Relaxed structures: Pd3Ag4

Films of Pd3Ag4 with (010) faces were cut to different thicknesses. Each has the bulk's composition, and bare surfaces. The in-plane lattice was held at the bulk's, and all atoms relaxed.

The (010) surface of Pd3Ag4 (Immm), 4.0 Å film, relaxed in r2SCAN:
14
Lattice="19.9314 0 0 0 2.8496 0 0 0 14.981" pbc="T T F"
Ag 1.457 1.425 6.174
Ag 18.474 1.425 6.174
Ag 4.394 1.425 6.399
Ag 15.537 1.425 6.399
Pd 7.183 1.425 6.833
Pd 12.748 1.425 6.833
Pd 9.966 1.425 6.924
Pd 0 0 8.057
Pd 2.782 0 8.148
Pd 17.149 0 8.148
Ag 5.572 0 8.582
Ag 14.36 0 8.582
Ag 8.509 0 8.807
Ag 11.423 0 8.807

The (010) surface of Pd3Ag4 (Immm), 4.0 Å film, relaxed in PBEsol:
14
Lattice="19.6841 0 0 0 2.8091 0 0 0 14.981" pbc="T T F"
Ag 1.438 1.405 6.155
Ag 18.246 1.405 6.155
Ag 4.342 1.405 6.407
Ag 15.343 1.405 6.407
Pd 7.112 1.405 6.84
Pd 12.572 1.405 6.84
Pd 9.842 1.405 6.937
Pd 0 0 8.044
Pd 2.73 0 8.141
Pd 16.954 0 8.141
Ag 5.501 0 8.574
Ag 14.184 0 8.574
Ag 8.404 0 8.826
Ag 11.28 0 8.826

The (010) surface of Pd3Ag4 (Immm), 5.9 Å film, relaxed in r2SCAN:
21
Lattice="19.9314 0 0 0 2.8496 0 0 0 16.9621" pbc="T T F"
Ag 4.378 1.425 6.491
Pd 7.226 1.425 6.488
Pd 9.966 1.425 6.466
Pd 12.705 1.425 6.488
Ag 15.553 1.425 6.491
Ag 1.473 1.425 6.607
Ag 18.459 1.425 6.607
Pd 0 0 8.481
Pd 2.979 0 8.481
Ag 5.832 0 8.481
Ag 8.597 0 8.481
Ag 11.334 0 8.481
Ag 14.099 0 8.481
Pd 16.952 0 8.481
Ag 1.473 1.425 10.356
Ag 18.459 1.425 10.356
Ag 4.378 1.425 10.471
Pd 7.226 1.425 10.474
Pd 9.966 1.425 10.496
Pd 12.705 1.425 10.474
Ag 15.553 1.425 10.471

The (010) surface of Pd3Ag4 (Immm), 5.9 Å film, relaxed in PBEsol:
21
Lattice="19.6841 0 0 0 2.8091 0 0 0 16.9621" pbc="T T F"
Ag 4.313 1.405 6.505
Pd 7.132 1.405 6.501
Pd 9.842 1.405 6.481
Pd 12.552 1.405 6.501
Ag 15.371 1.405 6.505
Ag 1.448 1.405 6.6
Ag 18.236 1.405 6.6
Pd 0 0 8.481
Pd 2.92 0 8.481
Ag 5.747 0 8.481
Ag 8.486 0 8.481
Ag 11.198 0 8.481
Ag 13.937 0 8.481
Pd 16.764 0 8.481
Ag 1.448 1.405 10.362
Ag 18.236 1.405 10.362
Ag 4.313 1.405 10.457
Pd 7.132 1.405 10.461
Pd 9.842 1.405 10.481
Pd 12.552 1.405 10.461
Ag 15.371 1.405 10.457

The (010) surface of Pd3Ag4 (Immm), 7.9 Å film, relaxed in r2SCAN:
28
Lattice="19.9314 0 0 0 2.8496 0 0 0 18.9431" pbc="T T F"
Ag 1.476 1.425 6.402
Ag 4.409 1.425 6.433
Ag 15.522 1.425 6.433
Ag 18.455 1.425 6.402
Pd 7.249 1.425 6.631
Pd 12.682 1.425 6.631
Pd 9.966 1.425 6.704
Pd 0 0 8.274
Pd 2.909 0 8.324
Pd 17.023 0 8.324
Ag 5.757 0 8.511
Ag 14.175 0 8.511
Ag 8.557 0 8.679
Ag 11.374 0 8.679
Ag 1.408 1.425 10.265
Ag 18.523 1.425 10.265
Ag 4.209 1.425 10.432
Ag 15.722 1.425 10.432
Pd 7.057 1.425 10.62
Pd 12.875 1.425 10.62
Pd 9.966 1.425 10.669
Pd 0 0 12.239
Pd 2.716 0 12.312
Pd 17.215 0 12.312
Ag 5.556 0 12.51
Ag 8.49 0 12.542
Ag 11.442 0 12.542
Ag 14.375 0 12.51

The (010) surface of Pd3Ag4 (Immm), 7.9 Å film, relaxed in PBEsol:
28
Lattice="19.6841 0 0 0 2.8091 0 0 0 18.9431" pbc="T T F"
Ag 1.451 1.405 6.414
Ag 18.233 1.405 6.414
Ag 4.341 1.405 6.459
Ag 15.343 1.405 6.459
Pd 7.152 1.405 6.639
Pd 12.532 1.405 6.639
Pd 9.842 1.405 6.703
Pd 0 0 8.292
Pd 2.857 0 8.342
Pd 16.827 0 8.342
Ag 5.68 0 8.516
Ag 14.004 0 8.516
Ag 8.452 0 8.666
Ag 11.232 0 8.666
Ag 1.39 1.405 10.277
Ag 18.294 1.405 10.277
Ag 4.162 1.405 10.427
Ag 15.522 1.405 10.427
Pd 6.985 1.405 10.601
Pd 12.7 1.405 10.601
Pd 9.842 1.405 10.651
Pd 0 0 12.24
Pd 2.69 0 12.304
Pd 16.994 0 12.304
Ag 5.501 0 12.484
Ag 8.391 0 12.53
Ag 11.293 0 12.53
Ag 14.183 0 12.484

The (010) surface of Pd3Ag4 (Immm), 9.9 Å film, relaxed in r2SCAN:
35
Lattice="19.9314 0 0 0 2.8496 0 0 0 20.9242" pbc="T T F"
Ag 4.315 1.425 6.462
Pd 7.196 1.425 6.493
Pd 9.966 1.425 6.496
Pd 12.735 1.425 6.493
Ag 15.616 1.425 6.462
Ag 1.43 1.425 6.556
Ag 18.501 1.425 6.556
Ag 5.756 0 8.443
Ag 14.175 0 8.443
Pd 0 0 8.496
Pd 2.894 0 8.454
Ag 8.564 0 8.476
Ag 11.367 0 8.476
Pd 17.037 0 8.454
Ag 1.45 1.425 10.462
Ag 4.29 1.425 10.462
Pd 7.136 1.425 10.462
Pd 9.966 1.425 10.462
Pd 12.796 1.425 10.462
Ag 15.641 1.425 10.462
Ag 18.482 1.425 10.462
Pd 0 0 12.428
Ag 8.564 0 12.448
Ag 11.367 0 12.448
Pd 2.894 0 12.471
Ag 5.756 0 12.481
Ag 14.175 0 12.481
Pd 17.037 0 12.471
Ag 1.43 1.425 14.368
Pd 7.196 1.425 14.431
Pd 9.966 1.425 14.428
Pd 12.735 1.425 14.431
Ag 18.501 1.425 14.368
Ag 4.315 1.425 14.462
Ag 15.616 1.425 14.462

The (010) surface of Pd3Ag4 (Immm), 9.9 Å film, relaxed in PBEsol:
35
Lattice="19.6841 0 0 0 2.8091 0 0 0 20.9242" pbc="T T F"
Ag 4.258 1.405 6.49
Pd 7.103 1.405 6.516
Pd 9.842 1.405 6.514
Pd 12.581 1.405 6.516
Ag 15.426 1.405 6.49
Ag 1.412 1.405 6.56
Ag 18.272 1.405 6.56
Pd 0 0 8.497
Pd 2.844 0 8.467
Ag 5.68 0 8.46
Ag 8.457 0 8.484
Ag 11.227 0 8.484
Ag 14.005 0 8.46
Pd 16.84 0 8.467
Ag 1.425 1.405 10.462
Ag 4.232 1.405 10.462
Pd 7.053 1.405 10.462
Pd 9.842 1.405 10.462
Pd 12.631 1.405 10.462
Ag 15.452 1.405 10.462
Ag 18.26 1.405 10.462
Pd 0 0 12.427
Ag 8.457 0 12.44
Ag 11.227 0 12.44
Pd 2.844 0 12.458
Ag 5.68 0 12.465
Ag 14.005 0 12.465
Pd 16.84 0 12.458
Ag 1.412 1.405 14.365
Ag 4.258 1.405 14.434
Pd 7.103 1.405 14.409
Pd 9.842 1.405 14.41
Pd 12.581 1.405 14.409
Ag 15.426 1.405 14.434
Ag 18.272 1.405 14.365
